Relaxed structures: Ga5PAs4

In Ga5PAs4, every P atom was replaced by N or Sb. Each began in the structure of Ga5PAs4, and the atoms and the lattice relaxed within its symmetry.

Ga5PAs4 (I-4), relaxed in HSE06 (our DFT code):
{"group": "I-4", "cell": {"a": 8.914, "c": 5.638}, "sites": [["As", "8g", 0.1002, 0.2982, 0.5], ["Ga", "2c", 0, 0.5, 0.25], ["Ga", "8g", 0.0976, 0.8044, 0.7576], ["P", "2a", 0, 0, 0]]}

Ga5PAs4 (I-4), relaxed in r2SCAN+SOC (our DFT code):
{"group": "I-4", "cell": {"a": 8.889, "c": 5.622}, "sites": [["As", "8g", 0.1002, 0.2983, 0.5001], ["Ga", "2c", 0, 0.5, 0.25], ["Ga", "8g", 0.0976, 0.8044, 0.7576], ["P", "2a", 0, 0, 0]]}

Ga5PAs4 (I-4), relaxed in HISS (our DFT code):
{"group": "I-4", "cell": {"a": 8.849, "c": 5.597}, "sites": [["As", "8g", 0.1002, 0.2983, 0.5], ["Ga", "2c", 0, 0.5, 0.25], ["Ga", "8g", 0.0976, 0.8044, 0.7575], ["P", "2a", 0, 0, 0]]}

Ga5PAs4 (I-4), relaxed in LDA (CP2K):
{"group": "I-4", "cell": {"a": 8.817, "c": 5.576}, "sites": [["As", "8g", 0.1002, 0.2981, 0.5001], ["Ga", "2c", 0, 0.5, 0.25], ["Ga", "8g", 0.0975, 0.8046, 0.758], ["P", "2a", 0, 0, 0]]}

Ga5NAs4 (I-4), relaxed in PBEsol (our DFT code):
{"group": "I-4", "cell": {"a": 8.54, "c": 5.422}, "sites": [["As", "8g", 0.1024, 0.2892, 0.502], ["Ga", "2c", 0, 0.5, 0.25], ["Ga", "8g", 0.086, 0.8266, 0.794], ["N", "2a", 0, 0, 0]]}

Ga5NAs4 (I-4), relaxed in r2SCAN (our DFT code):
{"group": "I-4", "cell": {"a": 8.557, "c": 5.426}, "sites": [["As", "8g", 0.1024, 0.2897, 0.5015], ["Ga", "2c", 0, 0.5, 0.25], ["Ga", "8g", 0.0861, 0.8263, 0.793], ["N", "2a", 0, 0, 0]]}

Ga5NAs4 (I-4), relaxed in r2SCAN+SOC (our DFT code):
{"group": "I-4", "cell": {"a": 8.556, "c": 5.426}, "sites": [["As", "8g", 0.1024, 0.2897, 0.5015], ["Ga", "2c", 0, 0.5, 0.25], ["Ga", "8g", 0.0861, 0.8263, 0.793], ["N", "2a", 0, 0, 0]]}

Ga5NAs4 (I-4), relaxed in HISS (our DFT code):
{"group": "I-4", "cell": {"a": 8.508, "c": 5.398}, "sites": [["As", "8g", 0.1026, 0.2896, 0.5014], ["Ga", "2c", 0, 0.5, 0.25], ["Ga", "8g", 0.0858, 0.8265, 0.7934], ["N", "2a", 0, 0, 0]]}

Ga5SbAs4 (I-4), relaxed in HSE06 (our DFT code):
{"group": "I-4", "cell": {"a": 9.126, "c": 5.775}, "sites": [["As", "8g", 0.0998, 0.3036, 0.5008], ["Ga", "2c", 0, 0.5, 0.25], ["Ga", "8g", 0.1048, 0.7916, 0.7346], ["Sb", "2a", 0, 0, 0]]}

Ga5SbAs4 (I-4), relaxed in r2SCAN+SOC (our DFT code):
{"group": "I-4", "cell": {"a": 9.103, "c": 5.76}, "sites": [["As", "8g", 0.0998, 0.3037, 0.5008], ["Ga", "2c", 0, 0.5, 0.25], ["Ga", "8g", 0.1049, 0.7915, 0.7343], ["Sb", "2a", 0, 0, 0]]}

Ga5SbAs4 (I-4), relaxed in HISS (our DFT code):
{"group": "I-4", "cell": {"a": 9.059, "c": 5.733}, "sites": [["As", "8g", 0.0998, 0.3036, 0.5008], ["Ga", "2c", 0, 0.5, 0.25], ["Ga", "8g", 0.1048, 0.7916, 0.7346], ["Sb", "2a", 0, 0, 0]]}
